Relaxed structures: Ti2Pt3S5Se5

In Ti2Pt3S5Se5, one Ti atom in 4 (next to 3 S and 3 Se) was replaced by Sc, Ta or Bi. All runs used one cell of 30 atoms, in which the atoms and the lattice relaxed.

Ti2Pt3S5Se5 (P1), relaxed in r2SCAN+D3(BJ):
30
Lattice="0.0001 7.1281 -0.0001 2.2816 0.0001 -8.0536 -10.7917 -1.7822 -0.1629" pbc="T T T"
Pt -8.464 1.781 -8.209
Se -5.977 1.781 -8.151
Pt -8.464 5.345 -8.209
Se -5.977 5.345 -8.151
S -0.08 0 -8.061
S -0.08 3.564 -8.061
Se -2.894 1.782 -6.71
Se -2.894 5.346 -6.71
Se -8.694 -0.001 -6.499
Pt -0.38 1.782 -6.469
Se -8.694 3.563 -6.499
Pt -0.38 5.346 -6.469
S -5.521 0 -5.046
S -5.521 3.564 -5.046
Ti -3.14 0.002 -4.878
Ti -3.14 3.566 -4.878
Se -0.556 0 -4.734
Se -0.556 3.564 -4.734
S -8.009 1.781 -3.436
Ti -5.611 1.784 -3.369
S -8.009 5.345 -3.436
Ti -5.611 5.348 -3.369
S -3.151 1.783 -3.256
S -3.151 5.347 -3.256
Pt -8.074 -0.001 -1.809
Pt -8.074 3.563 -1.809
Se -5.554 0 -1.565
S 0.308 1.781 -1.593
Se -5.554 3.564 -1.565
S 0.308 5.345 -1.593

Ti2Pt3S5Se5 (P1), relaxed in rVV10:
30
Lattice="0.0003 7.2592 0.0002 2.4491 -0.0002 -8.0501 -10.897 -1.8152 0.0317" pbc="T T T"
Se -5.865 1.814 -7.996
Se -5.865 5.444 -7.995
Se -2.835 1.815 -6.572
Se -2.835 5.444 -6.572
Pt -0.27 1.815 -6.442
Pt -0.27 5.444 -6.442
Se -8.631 0 -6.313
Se -8.63 3.629 -6.313
S -5.501 0 -4.93
S -5.501 3.629 -4.93
Ti -3.126 -0.001 -4.699
Se -0.473 0 -4.674
Ti -3.126 3.629 -4.699
Se -0.473 3.63 -4.674
S -8.027 1.814 -3.359
S -8.027 5.444 -3.359
Ti -5.63 1.815 -3.215
Ti -5.63 5.444 -3.215
S -3.095 1.814 -3.095
S -3.095 5.444 -3.095
Pt -8.104 -0.001 -1.693
S 0.324 1.815 -1.677
Pt -8.104 3.629 -1.693
S 0.324 5.444 -1.677
Se -5.525 -0.001 -1.401
Se -5.525 3.629 -1.401
S -2.419 0 -0.02
Pt -10.853 1.814 -0.01
S -2.419 3.63 -0.02
Pt -10.853 5.444 -0.01

Sc substituting for Ti (next to 3 S and 3 Se) in Ti2Pt3S5Se5 (P1), 1 in 4, relaxed in r2SCAN+D3(BJ):
30
Lattice="0.0002 7.207 0.0008 2.4391 -0.0008 -7.9099 -10.8101 -1.802 0.0433" pbc="T T T"
Pt -8.361 -1.793 -7.858
S 0.035 0.006 -7.897
Pt -8.364 1.804 -7.863
S 0.023 3.606 -7.897
Se -5.878 1.803 -7.791
Se -5.871 5.413 -7.792
Se -2.794 1.862 -6.576
Se -2.78 5.329 -6.571
Pt -0.269 1.807 -6.325
Pt -0.262 5.408 -6.327
Se -8.602 0.01 -6.161
Se -8.596 3.604 -6.168
S -5.494 -0.003 -4.868
S -5.431 3.599 -4.896
Sc -2.883 -0.007 -4.727
Ti -3.028 3.583 -4.698
Se -0.265 0.002 -4.577
Se -0.452 3.609 -4.602
Ti -5.487 1.755 -3.263
Ti -5.455 5.419 -3.287
S -7.934 1.821 -3.162
S -7.898 5.398 -3.145
S -3.106 1.875 -3.024
S -3.099 5.316 -3.022
Pt -8.078 0.007 -1.572
S 0.307 1.806 -1.58
Pt -8.117 3.608 -1.563
S 0.273 5.415 -1.576
Se -5.628 3.602 -1.459
Se -5.56 -0.007 -1.428

Sc substituting for Ti (next to 3 S and 3 Se) in Ti2Pt3S5Se5 (P1), 1 in 4, relaxed in rVV10:
30
Lattice="-0.0014 7.3402 0.002 2.5629 -0.0027 -7.9518 -10.9507 -1.8329 0.1689" pbc="T T T"
Se -5.853 1.847 -7.745
Se -5.841 5.524 -7.747
Se -2.783 1.888 -6.527
Se -2.755 5.413 -6.513
Pt -0.201 1.845 -6.315
Pt -0.187 5.514 -6.319
Se -8.617 0.02 -6.062
Se -8.606 3.682 -6.07
S -5.447 3.66 -4.854
S -5.508 -0.003 -4.825
Sc -2.859 -0.018 -4.662
Ti -3.052 3.615 -4.604
Se -0.414 3.684 -4.561
Se -0.204 0.007 -4.524
Ti -5.472 5.502 -3.252
Ti -5.538 1.739 -3.175
S -7.999 1.872 -3.15
S -7.945 5.508 -3.118
S -3.105 1.893 -2.943
S -3.1 5.406 -2.943
S 0.313 1.85 -1.645
S 0.268 5.525 -1.638
Pt -8.157 0.022 -1.523
Pt -8.211 3.687 -1.51
Se -5.671 3.673 -1.384
Se -5.578 -0.02 -1.335
S -2.458 0.016 0.024
Pt 0.007 0.021 -0.018
S -2.476 3.68 0.028
Pt -0.002 3.682 -0.023

Ta substituting for Ti (next to 3 S and 3 Se) in Ti2Pt3S5Se5 (P1), 1 in 4, relaxed in r2SCAN+D3(BJ):
30
Lattice="0.0067 7.1214 0.0012 2.2947 0.001 -8.0555 -10.8151 -1.7903 -0.153" pbc="T T T"
Se -5.978 1.756 -8.165
Se -5.978 5.325 -8.167
S -0.066 -0.009 -8.081
S -0.057 3.558 -8.086
Se -2.874 1.767 -6.654
Se -2.869 5.361 -6.657
Se -8.695 -0.017 -6.527
Pt -0.357 1.78 -6.493
Se -8.685 3.541 -6.519
Pt -0.352 5.331 -6.488
S -5.539 0.006 -5.1
S -5.508 3.564 -5.035
Ti -3.118 3.574 -4.894
Se -0.557 -0.004 -4.772
Ta -3.231 0.011 -4.688
Se -0.532 3.553 -4.742
S -8.027 1.748 -3.467
S -8.024 5.335 -3.466
Ti -5.67 1.834 -3.333
Ti -5.662 5.337 -3.343
S -3.133 1.798 -3.144
S -3.125 5.325 -3.15
Pt -8.109 -0.02 -1.822
Pt -8.06 3.54 -1.833
S 0.298 1.771 -1.627
S 0.342 5.332 -1.628
Se -5.604 0.004 -1.549
Se -5.535 3.568 -1.534
Pt -10.757 1.764 -0.179
Pt -10.76 5.319 -0.176

Ta substituting for Ti (next to 3 S and 3 Se) in Ti2Pt3S5Se5 (P1), 1 in 4, relaxed in rVV10:
30
Lattice="0.0032 7.2585 0.0008 2.4331 0.0002 -8.075 -10.938 -1.8194 -0.0027" pbc="T T T"
Se -5.918 1.801 -8.062
Se -5.919 5.438 -8.063
Se -2.846 1.799 -6.585
Se -2.84 5.461 -6.586
Pt -0.276 1.817 -6.471
Pt -0.272 5.438 -6.467
Se -8.683 -0.007 -6.383
Se -8.67 3.62 -6.375
S -5.534 0.001 -5.035
S -5.514 3.631 -4.969
Ti -3.12 3.633 -4.806
Se -0.491 -0.002 -4.712
Se -0.473 3.626 -4.685
Ta -3.209 0.004 -4.566
S -8.069 1.791 -3.418
S -8.072 5.451 -3.419
Ti -5.701 1.855 -3.253
Ti -5.701 5.424 -3.257
S -3.099 1.837 -3.045
S -3.094 5.421 -3.047
Pt -8.17 -0.01 -1.736
S 0.304 1.811 -1.686
Pt -8.123 3.62 -1.75
S 0.346 5.44 -1.687
Se -5.61 0 -1.446
Se -5.541 3.632 -1.429
Pt -10.886 1.808 -0.053
Pt -10.891 5.433 -0.05
S -2.416 -0.005 -0.019
S -2.409 3.63 -0.02

Bi substituting for Ti (next to 3 S and 3 Se) in Ti2Pt3S5Se5 (P1), 1 in 4, relaxed in r2SCAN+D3(BJ):
30
Lattice="-0.0059 7.2744 0.0022 2.4476 -0.0044 -7.9163 -11.0426 -1.8098 -0.0277" pbc="T T T"
Pt -8.535 -1.796 -7.94
S 0.104 0.006 -7.908
Se -6.055 1.828 -7.907
S 0.092 3.637 -7.898
Se -6.051 5.481 -7.908
Se -2.722 1.998 -6.592
Se -2.7 5.254 -6.581
Se -8.767 0.023 -6.254
Pt -0.206 1.839 -6.337
Se -8.759 3.644 -6.265
Pt -0.198 5.439 -6.336
S -5.547 3.639 -4.984
S -5.756 0.008 -4.913
Bi -2.96 -0.006 -4.723
Se -0.198 0.001 -4.639
Ti -3.209 3.609 -4.628
Se -0.508 3.64 -4.621
Ti -5.793 1.75 -3.261
S -8.193 1.868 -3.273
Ti -5.729 5.442 -3.348
S -8.145 5.45 -3.248
S -3.331 1.974 -2.938
S -3.331 5.27 -2.94
Pt -8.275 0.025 -1.681
Pt -8.37 3.658 -1.661
S 0.344 1.827 -1.587
S 0.265 5.472 -1.578
Se -5.746 -0.013 -1.48
Se -5.89 3.648 -1.527
Pt -10.988 1.832 -0.034

Bi substituting for Ti (next to 3 S and 3 Se) in Ti2Pt3S5Se5 (P1), 1 in 4, relaxed in rVV10:
30
Lattice="-0.0059 7.4382 0.0041 2.6469 -0.0064 -7.9164 -11.1469 -1.8506 0.2176" pbc="T T T"
Se -5.925 1.867 -7.696
Se -5.921 5.604 -7.693
Se -2.66 2.043 -6.476
Se -2.63 5.368 -6.464
Pt -0.074 1.88 -6.296
Pt -0.061 5.556 -6.293
Se -8.688 0.022 -6.009
Se -8.677 3.723 -6.021
S -5.508 3.725 -4.851
S -5.748 0.009 -4.76
Bi -2.853 -0.01 -4.576
Se -0.044 -0.001 -4.559
Ti -3.16 3.686 -4.488
Se -0.394 3.718 -4.539
Ti -5.666 5.575 -3.203
Ti -5.732 1.77 -3.11
S -8.176 1.919 -3.112
S -8.12 5.57 -3.08
S -3.283 2.047 -2.766
S -3.279 5.352 -2.766
S 0.352 1.871 -1.656
S 0.266 5.596 -1.645
Pt -8.31 0.028 -1.5
Pt -8.416 3.742 -1.478
Se -5.891 3.731 -1.367
Se -5.72 -0.013 -1.295
S -2.417 0.011 0.019
S -2.431 3.723 0.032
Pt -11.105 -1.831 0.185
Pt -11.109 1.873 0.175
